La4AsTe3 (Cmmm)

The starting structure is a calculated one from the Alexandria database (agm006019356).

How was it computed?
We optimised the atoms and lattice with plane-wave PBEsol in VASP, keeping the symmetry. For comparison we relaxed it with the machine-learned potential PET-OMAD-S.

Computing times, on virtual CPUs of a shared Intel Xeon server
Method | k-points | One run
PBEsol (VASP) | 5×5×9 | 5.2 min on 1 CPU
r2SCAN (VASP) | 5×5×9 | 8.4 min on 4 CPUs
HSE03 (VASP) | 4×4×8 | 12 min on 16 CPUs
HSE06 (VASP) | 4×4×8 | 15 min on 16 CPUs
PET-OMAD-S | n/a | under 1 s on 1 CPU
One run is the wall time to compute the 8-atom cell from scratch, at fixed geometry with those k-points, plus any analysis of its bands, orbitals and charges, which differs between methods. HSE03 (VASP) takes its exact exchange from every second k-point along each axis. HSE06 (VASP) takes its exact exchange from every second k-point along each axis.

The thermal expansion is from quasi-harmonic theory to first order, for the perfect crystal. Against 85 measured crystals, PBEsol's mean coefficient was typically 8% off in insulators and 12% in metals, mostly too low, and one time in ten a quarter off or more. The phonons were computed in supercells, with k-meshes of their own and a smearing of 0.3 eV. The learned potential's expansion is only a rough guide: typically 10% off PBEsol's, and at times a third or more. A metal's electrons add a small part, which the learned potential leaves out. The heat capacity is that of harmonic phonons and any free electrons at the static lattice, with the work of expansion. Against 97 measured crystals, PBEsol's heat capacity was typically 1.5% off, and one time in ten 5% or more.

Where are the atoms?
The crystal is orthorhombic (Cmmm). Its primitive cell in POSCAR format:
La4AsTe3
1.0
4.5001 -6.325 0
4.5001 6.325 0
0 0 4.4428
As Te La
1 3 4
Direct
0.5 0.5 0.5
0 0 0.5
0 0.5 0
0.5 0 0
0.2703 0.2703 0
0.7297 0.7297 0
0.7387 0.2613 0.5
0.2613 0.7387 0.5

What does the calculation predict?
Formation energy (eV/atom): PBEsol gives −1.618, PET-OMAD-S gives −1.450
Volume per atom (Å³): PBEsol gives 31.61, PET-OMAD-S gives 31.69
Mean linear thermal expansion coefficient at 300 K (10⁻⁶/K): PBEsol gives 10.9, PET-OMAD-S gives 13.7
Heat capacity at constant pressure at 300 K (J/(K·mol of atoms)): PBEsol gives 25.1, PET-OMAD-S gives 25.0

It has no band gap in PBEsol. It has none in HSE03 or HSE06 either.

What is known of its stability?
At 0 K, PBEsol finds no imaginary vibration at the zone centre.